Relaxed structures: Zn6S3Se2Te

One point defect at a time was put into Zn6S3Se2Te: S vacancy (site 1 of 3); Te-on-S antisite (site 1 of 3). The perfect cell has 36 atoms. Its lattice was held, and the atoms relaxed.

A neutral S vacancy (site 1 of 3) in Zn6S3Se2Te (Cm), 36-atom cell, relaxed in HSE06:
35
Lattice="2.5512 0 -9.1577 7.373 -5.976 -0.0044 -7.373 -5.976 0.0044" pbc="T T T"
Zn 6.527 -7.951 -8.666
Zn 6.527 -4.001 -8.666
Zn -0.865 -5.976 -8.627
Zn 3.116 -9.594 -8.303
Zn 3.116 -2.358 -8.303
Zn 3.093 -5.976 -8.124
S 2.92 -7.902 -6.756
S 2.92 -4.05 -6.756
Se -0.322 -10.039 -6.276
Se -0.322 -1.913 -6.276
Se -0.669 -5.976 -6.222
Zn 8.691 -5.976 -5.751
Zn 0.739 -7.912 -5.64
Zn 0.739 -4.04 -5.64
Zn -3.496 -5.976 -5.529
Zn 4.797 -7.951 -5.263
Zn 4.797 -4.001 -5.263
Te -2.908 -7.908 -3.752
Te -2.908 -4.044 -3.752
Te 4.509 -5.976 -3.627
Se 1.033 -7.955 -3.129
Se -6.276 -5.976 -3.103
Se 1.033 -3.997 -3.129
Zn 2.267 -9.934 -2.384
Zn 2.238 -5.976 -2.361
Zn 2.267 -2.018 -2.384
Zn -1.078 -7.916 -1.906
Zn 6.407 -5.976 -1.856
Zn -1.078 -4.036 -1.906
S -1.233 -9.942 -0.561
S -1.233 -2.01 -0.561
S -1.27 -5.976 -0.529
S -4.68 -7.999 -0.039
S 2.696 -5.976 -0.047
S -4.68 -3.953 -0.039

A neutral S vacancy (site 1 of 3) in Zn6S3Se2Te (Cm), 36-atom cell, relaxed in PBEsol:
35
Lattice="2.5362 0 -9.0301 7.2921 -5.906 -0.0149 -7.2921 -5.906 0.0149" pbc="T T T"
Zn 6.465 -7.86 -8.559
Zn 6.465 -3.952 -8.559
Zn -0.846 -5.906 -8.518
Zn 3.089 -9.538 -8.138
Zn 3.089 -2.274 -8.138
Zn 3.069 -5.906 -8.015
S 2.891 -7.807 -6.655
S 2.891 -4.005 -6.655
Se -0.298 -9.932 -6.18
Se -0.298 -1.88 -6.18
Se -0.681 -5.906 -6.125
Zn 8.633 -5.906 -5.701
Zn 0.743 -7.819 -5.561
Zn 0.743 -3.993 -5.561
Zn -3.414 -5.906 -5.528
Zn 4.753 -7.853 -5.198
Zn 4.753 -3.959 -5.198
Te -2.873 -7.798 -3.714
Te -2.873 -4.014 -3.714
Te 4.453 -5.906 -3.574
Se 1.021 -7.865 -3.084
Se -6.198 -5.906 -3.077
Se 1.021 -3.947 -3.084
Zn 2.251 -9.818 -2.349
Zn 2.206 -5.906 -2.319
Zn 2.251 -1.994 -2.349
Zn -1.067 -7.831 -1.866
Zn -1.067 -3.981 -1.866
Zn 6.344 -5.906 -1.841
S -1.221 -9.833 -0.549
S -1.261 -5.906 -0.52
S -1.221 -1.979 -0.549
S -4.63 -7.9 -0.025
S 2.663 -5.906 -0.039
S -4.63 -3.912 -0.025

A neutral S vacancy (site 1 of 3) in Zn6S3Se2Te (Cm), 36-atom cell, relaxed in r2SCAN:
35
Lattice="2.5541 0 -9.0879 7.3413 -5.9449 -0.0156 -7.3413 -5.9449 0.0156" pbc="T T T"
Zn 6.513 -7.911 -8.608
Zn -0.843 -5.945 -8.559
Zn 6.513 -3.979 -8.608
Zn 3.119 -9.551 -8.236
Zn 3.119 -2.339 -8.236
Zn 3.095 -5.945 -8.068
S 2.92 -7.859 -6.707
S 2.92 -4.031 -6.707
Se -0.304 -9.985 -6.219
Se -0.651 -5.945 -6.167
Se -0.304 -1.905 -6.219
Zn 8.662 -5.945 -5.723
Zn 0.755 -7.866 -5.598
Zn 0.755 -4.024 -5.598
Zn -3.514 -5.945 -5.496
Zn 4.79 -7.908 -5.233
Zn 4.79 -3.982 -5.233
Te -2.895 -7.864 -3.726
Te -2.895 -4.026 -3.726
Te 4.489 -5.945 -3.605
Se 1.031 -7.914 -3.1
Se -6.249 -5.945 -3.067
Se 1.031 -3.976 -3.1
Zn 2.262 -9.883 -2.367
Zn 2.262 -2.007 -2.367
Zn 2.23 -5.945 -2.343
Zn -1.072 -7.876 -1.888
Zn -1.072 -4.014 -1.888
Zn 6.38 -5.945 -1.847
S -1.23 -9.891 -0.552
S -1.23 -1.998 -0.552
S -1.265 -5.945 -0.524
S -4.659 -7.955 -0.026
S 2.686 -5.945 -0.045
S -4.659 -3.935 -0.026

A neutral S vacancy (site 1 of 3) in Zn6S3Se2Te (Cm), 36-atom cell, relaxed in r2SCAN+D3(BJ)-ATM:
35
Lattice="2.5478 0 -9.0495 7.313 -5.9205 -0.0184 -7.313 -5.9205 0.0184" pbc="T T T"
Zn 6.488 -7.88 -8.576
Zn 6.488 -3.961 -8.576
Zn -0.843 -5.92 -8.534
Zn 3.103 -9.554 -8.164
Zn 3.103 -2.287 -8.164
Zn 3.083 -5.92 -8.034
S 2.906 -7.828 -6.674
S 2.906 -4.013 -6.674
Se -0.294 -9.952 -6.193
Se -0.294 -1.889 -6.193
Se -0.661 -5.92 -6.144
Zn 8.668 -5.92 -5.727
Zn 0.752 -7.837 -5.57
Zn 0.752 -4.004 -5.57
Zn -3.43 -5.92 -5.517
Zn 4.777 -7.871 -5.213
Zn 4.777 -3.97 -5.213
Te -2.885 -7.829 -3.714
Te -2.885 -4.012 -3.714
Te 4.468 -5.92 -3.586
Se 1.023 -7.883 -3.086
Se -6.224 -5.92 -3.073
Se 1.023 -3.958 -3.086
Zn 2.251 -9.845 -2.358
Zn 2.251 -1.996 -2.358
Zn 2.216 -5.92 -2.33
Zn -1.072 -7.849 -1.873
Zn -1.072 -3.992 -1.873
Zn 6.359 -5.92 -1.846
S -1.225 -9.856 -0.545
S -1.264 -5.92 -0.52
S -1.225 -1.985 -0.545
S -4.647 -7.918 -0.022
S 2.67 -5.92 -0.041
S -4.647 -3.923 -0.022

A neutral Te-on-S antisite (site 1 of 3) in Zn6S3Se2Te (Cm), 36-atom cell, relaxed in HSE06:
36
Lattice="2.5512 0 -9.1577 7.373 -5.976 -0.0044 -7.373 -5.976 0.0044" pbc="T T T"
Zn 6.512 -7.959 -8.745
Zn -0.877 -5.976 -8.745
Zn 6.512 -3.993 -8.745
Zn 3.112 -9.818 -8.245
Zn 3.083 -5.976 -8.156
Zn 3.112 -2.134 -8.245
S 2.907 -7.931 -6.852
S 2.907 -4.021 -6.852
Te -4.473 -5.976 -6.792
Se -0.492 -9.931 -6.307
Se -0.358 -5.976 -6.332
Se -0.492 -2.021 -6.307
Zn 0.864 -7.986 -5.636
Zn 0.864 -3.966 -5.636
Zn 8.003 -5.976 -5.505
Zn 4.66 -7.985 -5.31
Zn 4.66 -3.967 -5.31
Zn -2.47 -5.976 -5.172
Te -2.894 -7.984 -3.652
Te 4.475 -5.976 -3.693
Te -2.894 -3.968 -3.652
Se 1.042 -7.966 -3.144
Se -6.368 -5.976 -3.062
Se 1.042 -3.986 -3.144
Zn 2.229 -9.958 -2.386
Zn 2.24 -5.976 -2.381
Zn 2.229 -1.994 -2.386
Zn -1.047 -7.966 -1.865
Zn -1.047 -3.986 -1.865
Zn 6.295 -5.976 -1.828
S -1.26 -9.935 -0.586
S -1.244 -5.976 -0.578
S -1.26 -2.017 -0.586
S -4.656 -7.992 -0.093
S 2.69 -5.976 -0.075
S -4.656 -3.96 -0.093

A neutral Te-on-S antisite (site 1 of 3) in Zn6S3Se2Te (Cm), 36-atom cell, relaxed in PBEsol:
36
Lattice="2.5362 0 -9.0301 7.2921 -5.906 -0.0149 -7.2921 -5.906 0.0149" pbc="T T T"
Zn 6.455 -7.864 -8.634
Zn -0.856 -5.906 -8.626
Zn 6.455 -3.948 -8.634
Zn 3.093 -9.702 -8.136
Zn 3.093 -2.11 -8.136
Zn 3.063 -5.906 -8.048
S 2.884 -7.838 -6.765
S 2.884 -3.974 -6.765
Te -4.416 -5.906 -6.687
Se -0.475 -9.813 -6.213
Se -0.334 -5.906 -6.242
Se -0.475 -1.999 -6.213
Zn 0.874 -7.895 -5.557
Zn 0.874 -3.917 -5.557
Zn 7.926 -5.906 -5.433
Zn 4.617 -7.893 -5.249
Zn 4.617 -3.919 -5.249
Zn -2.422 -5.906 -5.099
Te 4.426 -5.906 -3.65
Te -2.866 -7.89 -3.598
Te -2.866 -3.922 -3.598
Se 1.031 -7.872 -3.097
Se 1.031 -3.94 -3.097
Se -6.3 -5.906 -3
Zn 2.205 -9.841 -2.349
Zn 2.22 -5.906 -2.346
Zn 2.205 -1.971 -2.349
Zn -1.036 -7.873 -1.835
Zn 6.22 -5.906 -1.803
Zn -1.036 -3.939 -1.835
S -1.25 -9.819 -0.576
S -1.234 -5.906 -0.571
S -1.25 -1.993 -0.576
S -4.603 -7.899 -0.076
S 2.66 -5.906 -0.07
S -4.603 -3.913 -0.076

A neutral Te-on-S antisite (site 1 of 3) in Zn6S3Se2Te (Cm), 36-atom cell, relaxed in r2SCAN:
36
Lattice="2.5541 0 -9.0879 7.3413 -5.9449 -0.0156 -7.3413 -5.9449 0.0156" pbc="T T T"
Zn 6.499 -7.917 -8.687
Zn -0.858 -5.945 -8.676
Zn 6.499 -3.972 -8.687
Zn 3.114 -9.764 -8.188
Zn 3.114 -2.126 -8.188
Zn 3.086 -5.945 -8.097
S 2.904 -7.89 -6.806
S 2.904 -4 -6.806
Te -4.445 -5.945 -6.735
Se -0.48 -9.878 -6.251
Se -0.343 -5.945 -6.277
Se -0.48 -2.011 -6.251
Zn 0.875 -7.946 -5.593
Zn 0.875 -3.944 -5.593
Zn 7.982 -5.945 -5.473
Zn 4.65 -7.944 -5.279
Zn 4.65 -3.946 -5.279
Zn -2.446 -5.945 -5.131
Te 4.455 -5.945 -3.673
Te -2.881 -7.941 -3.62
Te -2.881 -3.948 -3.62
Se 1.039 -7.925 -3.115
Se 1.039 -3.965 -3.115
Se -6.341 -5.945 -3.02
Zn 2.223 -9.907 -2.37
Zn 2.233 -5.945 -2.365
Zn 2.223 -1.983 -2.37
Zn -1.041 -7.924 -1.847
Zn 6.265 -5.945 -1.819
Zn -1.041 -3.965 -1.847
S -1.258 -9.883 -0.579
S -1.24 -5.945 -0.571
S -1.258 -2.007 -0.579
S -4.635 -7.951 -0.081
S 2.678 -5.945 -0.073
S -4.635 -3.939 -0.081

A neutral Te-on-S antisite (site 1 of 3) in Zn6S3Se2Te (Cm), 36-atom cell, relaxed in r2SCAN+D3(BJ)-ATM:
36
Lattice="2.5478 0 -9.0495 7.313 -5.9205 -0.0184 -7.313 -5.9205 0.0184" pbc="T T T"
Zn 6.478 -7.884 -8.652
Zn 6.478 -3.957 -8.652
Zn -0.852 -5.92 -8.64
Zn 3.107 -9.724 -8.155
Zn 3.107 -2.117 -8.155
Zn 3.078 -5.92 -8.065
S 2.895 -7.857 -6.779
S 2.895 -3.984 -6.779
Te -4.426 -5.92 -6.704
Se -0.334 -5.92 -6.251
Se -0.474 -9.837 -6.224
Se -0.474 -2.004 -6.224
Zn 0.878 -7.914 -5.568
Zn 0.878 -3.927 -5.568
Zn 7.956 -5.92 -5.45
Zn 4.636 -7.912 -5.26
Zn 4.636 -3.929 -5.26
Zn -2.429 -5.92 -5.111
Te 4.436 -5.92 -3.659
Te -2.872 -7.908 -3.604
Te -2.872 -3.933 -3.604
Se 1.034 -7.892 -3.102
Se 1.034 -3.949 -3.102
Se -6.318 -5.92 -3.002
Zn 2.213 -9.866 -2.359
Zn 2.224 -5.92 -2.354
Zn 2.213 -1.975 -2.359
Zn -1.038 -7.891 -1.838
Zn 6.238 -5.92 -1.812
Zn -1.038 -3.95 -1.838
S -1.254 -9.842 -0.576
S -1.236 -5.92 -0.569
S -1.254 -1.999 -0.576
S -4.616 -7.918 -0.076
S 2.668 -5.92 -0.071
S -4.616 -3.923 -0.076
